Relaxed structures: Ga2AlP3

Films of Ga2AlP3 with (100) faces were cut to different thicknesses. Each has the bulk's composition, and bare surfaces. Indices refer to the conventional cell of the ordered crystal (I-4m2). On the cubic axes of the simpler crystal in which Al and Ga aren't told apart, (100) is of the type {110}. The in-plane lattice was held at the bulk's, and all atoms relaxed.

The (100) surface of Ga2AlP3 (I-4m2), 3.9 Å film, relaxed in PBEsol (VASP):
12
Lattice="3.8543 0 0 0 16.3303 0 0 0 14.9272" pbc="T T F"
P 0 15.457 5.759
P 0 9.376 6.23
Ga 1.927 10.505 6.847
Ga 0 13.502 6.935
Al 1.927 16.16 6.863
P 0 4.404 7.118
P 1.927 12.569 7.809
Ga 1.927 5.337 7.992
Ga 0 2.34 8.08
Al 0 7.995 8.064
P 1.927 1.211 8.697
P 1.927 7.292 9.168
